Relaxed structures: MnVSb2O8

Films of MnVSb2O8 were cut with (010) or (100) faces. Each has the bulk's composition, and bare surfaces. Indices refer to the conventional cell of the ordered crystal (Cmmm). The in-plane lattice was held at the bulk's, and all atoms relaxed.

MnVSb2O8 (Cmmm), spin-polarized, relaxed in PBEsol:
{"group": "Cmmm", "cell": {"a": 6.45, "b": 6.542, "c": 6.289}, "sites": [["Mn", "2a", 0, 0, 0], ["O", "4i", 0, 0.3024, 0], ["O", "4j", 0, 0.2971, 0.5], ["O", "8o", 0.1921, 0, 0.2609], ["Sb", "4l", 0, 0.5, 0.2505], ["V", "2d", 0, 0, 0.5]]}

The (010) surface of MnVSb2O8 (Cmmm), 9.8 Å film, spin-polarized, relaxed in r2SCAN:
36
Lattice="6.2727 0 0 0 6.4415 0 0 0 22.1968" pbc="T T F"
O 0 0 6.541
O 3.136 0 6.551
Sb 1.56 0 7.735
Sb 4.713 0 7.735
O 1.545 2.004 7.716
O 4.728 2.004 7.716
O 1.545 4.437 7.716
O 4.728 4.437 7.716
Mn 0 3.221 7.775
V 3.136 3.221 7.933
O 0 0 9.122
O 3.136 0 9.106
O 0 3.221 9.834
O 3.136 3.221 9.804
Mn 0 0 11.098
V 3.136 0 11.098
O 1.634 1.282 11.098
O 4.639 1.282 11.098
Sb 1.542 3.221 11.098
Sb 4.731 3.221 11.098
O 1.634 5.16 11.098
O 4.639 5.16 11.098
O 0 3.221 12.363
O 3.136 3.221 12.393
O 0 0 13.075
O 3.136 0 13.091
V 3.136 3.221 14.264
Mn 0 3.221 14.422
Sb 1.56 0 14.462
Sb 4.713 0 14.462
O 1.545 2.004 14.481
O 4.728 2.004 14.481
O 1.545 4.437 14.481
O 4.728 4.437 14.481
O 3.136 0 15.646
O 0 0 15.656

The (010) surface of MnVSb2O8 (Cmmm), 9.8 Å film, spin-polarized, relaxed in PBEsol:
36
Lattice="6.2895 0 0 0 6.4499 0 0 0 22.1968" pbc="T T F"
O 0 0 6.516
O 3.145 0 6.511
Sb 1.577 0 7.712
Sb 4.713 0 7.712
O 1.627 2.03 7.687
O 4.662 2.03 7.687
O 1.627 4.42 7.687
O 4.662 4.42 7.687
Mn 0 3.225 7.767
V 3.145 3.225 7.962
O 0 0 9.105
O 3.145 0 9.142
O 3.145 3.225 9.75
O 0 3.225 9.805
Mn 0 0 11.098
V 3.145 0 11.098
O 1.64 1.236 11.098
O 4.65 1.236 11.098
Sb 1.53 3.225 11.098
Sb 4.76 3.225 11.098
O 1.64 5.214 11.098
O 4.65 5.214 11.098
O 0 3.225 12.392
O 3.145 3.225 12.447
O 0 0 13.092
O 3.145 0 13.054
V 3.145 3.225 14.234
Mn 0 3.225 14.43
Sb 1.577 0 14.485
Sb 4.713 0 14.485
O 1.627 2.03 14.509
O 4.662 2.03 14.509
O 1.627 4.42 14.509
O 4.662 4.42 14.509
O 0 0 15.68
O 3.145 0 15.686

The (100) surface of MnVSb2O8 (Cmmm), 9.7 Å film, spin-polarized, relaxed in r2SCAN:
36
Lattice="6.2727 0 0 0 6.5482 0 0 0 21.9283" pbc="T T F"
O 1.738 3.274 6.617
O 4.535 3.274 6.617
V 3.136 3.274 7.554
Sb 1.57 0 7.733
Sb 4.702 0 7.733
O 0 1.387 7.716
O 0 5.162 7.716
Mn 0 3.274 7.823
O 3.136 1.379 7.938
O 3.136 5.169 7.938
O 1.551 3.274 9.04
O 4.722 3.274 9.04
O 1.504 0 9.737
O 4.769 0 9.737
Mn 0 0 10.964
V 3.136 0 10.964
O 0 1.984 10.964
O 3.136 1.972 10.964
Sb 1.562 3.274 10.964
Sb 4.711 3.274 10.964
O 0 4.564 10.964
O 3.136 4.576 10.964
O 1.504 0 12.191
O 4.769 0 12.191
O 1.551 3.274 12.888
O 4.722 3.274 12.888
O 3.136 1.379 13.99
O 3.136 5.169 13.99
Mn 0 3.274 14.105
Sb 1.57 0 14.195
Sb 4.702 0 14.195
O 0 1.387 14.212
O 0 5.162 14.212
V 3.136 3.274 14.374
O 1.738 3.274 15.311
O 4.535 3.274 15.311

The (100) surface of MnVSb2O8 (Cmmm), 9.7 Å film, spin-polarized, relaxed in PBEsol:
36
Lattice="6.2895 0 0 0 6.5413 0 0 0 21.9283" pbc="T T F"
O 1.658 3.271 6.705
O 4.632 3.271 6.705
V 3.145 3.271 7.596
Sb 1.582 0 7.653
Sb 4.707 0 7.653
O 0 1.411 7.873
Mn 0 3.271 7.857
O 0 5.13 7.873
O 3.145 1.452 8.011
O 3.145 5.089 8.011
O 1.512 3.271 9.043
O 4.777 3.271 9.043
O 1.584 0 9.783
O 4.705 0 9.783
Mn 0 0 10.964
V 3.145 0 10.964
O 0 1.946 10.964
O 3.145 1.973 10.964
Sb 1.553 3.271 10.964
Sb 4.736 3.271 10.964
O 0 4.595 10.964
O 3.145 4.568 10.964
O 1.584 0 12.146
O 4.705 0 12.146
O 1.512 3.271 12.885
O 4.777 3.271 12.885
O 3.145 1.452 13.917
O 3.145 5.089 13.917
O 0 1.411 14.055
Mn 0 3.271 14.071
O 0 5.13 14.055
Sb 1.582 0 14.275
Sb 4.707 0 14.275
V 3.145 3.271 14.333
O 1.658 3.271 15.223
O 4.632 3.271 15.223
